Relaxed structures: Hf2N2O

In Hf2N2O at 4.5 GPa, every Hf atom was replaced by Ge or Zr. Each began in the structure of Hf2N2O, and the atoms and the lattice relaxed at 4.5 GPa within its symmetry.

Ge2N2O (I4/mmm), at 4.5 GPa, relaxed in PBEsol (VASP):
{"group": "I4/mmm", "cell": {"a": 3.641, "c": 9.747}, "sites": [["Ge", "4e", 0, 0, 0.323], ["N", "4d", 0, 0.5, 0.25], ["O", "2b", 0, 0, 0.5]]}
